Relaxed structures: CaCoAuGe2

In CaCoAuGe2, a fraction x of the Au atoms was replaced by Ag. Every composition used one cell of 10 atoms with 2 of these sites, and the atoms and the lattice relaxed.

CaCoAuGe2 (F222), spin-polarized, relaxed in PBEsol:
{"group": "F222", "cell": {"a": 5.842, "b": 5.852, "c": 10.438}, "sites": [["Au", "4c", 0.25, 0.25, 0.25], ["Ca", "4a", 0, 0, 0], ["Co", "4d", 0.25, 0.25, 0.75], ["Ge", "8g", 0, 0, 0.3806]]}

CaCoAuGe2 (F222), spin-polarized, relaxed in r2SCAN (doubtful):
{"group": "F222", "cell": {"a": 5.952, "b": 5.963, "c": 10.408}, "sites": [["Au", "4d", 0.25, 0.25, 0.75], ["Ca", "4a", 0, 0, 0], ["Co", "4c", 0.25, 0.25, 0.25], ["Ge", "8g", 0, 0, 0.3798]]}

Ca2Co2AgAuGe4 (C222), spin-polarized, not the ground state, relaxed in r2SCAN (doubtful):
{"group": "C222", "cell": {"a": 5.961, "b": 10.44, "c": 5.95}, "sites": [["Ag", "2d", 0, 0, 0.5], ["Au", "2b", 0, 0.5, 0], ["Ca", "4k", 0.25, 0.25, 0.7521], ["Co", "2a", 0, 0, 0], ["Co", "2c", 0, 0.5, 0.5], ["Ge", "8l", 0.2496, 0.1302, 0.2493]]}

Ca2Co2AgAuGe4 (C222), spin-polarized, not the ground state, relaxed in HSE06 (doubtful):
{"group": "C222", "cell": {"a": 6.043, "b": 10.527, "c": 6.024}, "sites": [["Ag", "2d", 0, 0, 0.5], ["Au", "2b", 0, 0.5, 0], ["Ca", "4k", 0.25, 0.25, 0.7519], ["Co", "2a", 0, 0, 0], ["Co", "2c", 0, 0.5, 0.5], ["Ge", "8l", 0.2497, 0.133, 0.248]]}

Ca2Co2AgAuGe4 (C222), spin-polarized, not the ground state, relaxed in HSE12s (doubtful):
{"group": "C222", "cell": {"a": 6.065, "b": 10.549, "c": 6.049}, "sites": [["Ag", "2d", 0, 0, 0.5], ["Au", "2b", 0, 0.5, 0], ["Ca", "4k", 0.25, 0.25, 0.7517], ["Co", "2a", 0, 0, 0], ["Co", "2c", 0, 0.5, 0.5], ["Ge", "8l", 0.2499, 0.3661, 0.2476]]}

CaCoAgGe2 (F222), spin-polarized, relaxed in PBEsol:
{"group": "F222", "cell": {"a": 5.86, "b": 5.873, "c": 10.357}, "sites": [["Ag", "4c", 0.25, 0.25, 0.25], ["Ca", "4a", 0, 0, 0], ["Co", "4d", 0.25, 0.25, 0.75], ["Ge", "8g", 0, 0, 0.3792]]}

CaCoAgGe2 (F222), spin-polarized, relaxed in r2SCAN (doubtful):
{"group": "F222", "cell": {"a": 5.946, "b": 5.96, "c": 10.478}, "sites": [["Ag", "4d", 0.25, 0.25, 0.75], ["Ca", "4a", 0, 0, 0], ["Co", "4c", 0.25, 0.25, 0.25], ["Ge", "8g", 0, 0, 0.3809]]}

CaCoAgGe2 (F222), spin-polarized, relaxed in HSE06 (doubtful):
{"group": "F222", "cell": {"a": 6.024, "b": 6.037, "c": 10.589}, "sites": [["Ag", "4d", 0.25, 0.25, 0.75], ["Ca", "4a", 0, 0, 0], ["Co", "4c", 0.25, 0.25, 0.25], ["Ge", "8g", 0, 0, 0.3841]]}
